Computed properties of Sr3MgHF7 (Amm2)

This crystal was derived from Sr3CaHF7 (Amm2; itself made from SrF2 by substitution) by replacing Ca by Mg.

Structure relaxed by PBEsol in the program GPAW. Also run on that structure: the hybrid HSE06@PBE (GPAW). Relaxed separately: the machine-learned potential SevenNet-0.

Computing times, on virtual CPUs of a shared server
Method | k-points | One run
PBEsol (GPAW) | 6×4×4 | 2.8 min on 2 CPUs
HSE06@PBE (GPAW) | 4×2×2 | 2.6 min on 2 CPUs
SevenNet-0 | n/a | under 1 s on 1 CPU
One run is the wall time to compute the 12-atom cell from scratch, at fixed geometry with those k-points, plus any analysis of its bands, orbitals and charges, which differs between methods.

A machine-learned potential finds that this structure, once disturbed, distorts and gains at least 25 meV per atom.

data_Sr3MgHF7
_symmetry_space_group_name_H-M 'Amm2'
_symmetry_Int_Tables_number 38
_cell_length_a 4.004
_cell_length_b 7.777
_cell_length_c 11.17
_cell_angle_alpha 90
_cell_angle_beta 90
_cell_angle_gamma 90
loop_
_atom_site_label
_atom_site_fract_x
_atom_site_fract_y
_atom_site_fract_z
H1 0 0 0.6134
F1 0.5 0.2739 0.1174
F2 0.5 0.2251 0.3809
F3 0 0 0.8762
F4 0 0 0.392
F5 0 0 0.1244
Mg1 0.5 0 0.4977
Sr1 0 0.25 0.25
Sr2 0.5 0 0.9997

Mg has 6 F at 2.18 to 2.32 and 2 H at 2.38 Å.

Property | Method and value
Band gap (eV) | PBEsol gives 4.10, HSE06@PBE gives 5.49
Formation energy (eV/atom) | PBEsol gives −3.326, SevenNet-0 gives −3.286
Volume per atom (Å³) | PBEsol gives 14.49, SevenNet-0 gives 15.12
Harmonic-mean electron mass (m_e) | PBEsol gives 1.455
Harmonic-mean hole mass (m_e) | PBEsol gives 2.77

In PBEsol the gap is indirect; the valence edge is mainly H s and F p.

At 0 K, SevenNet-0 finds it unstable, with imaginary vibration at the zone centre (down to 123i cm⁻¹).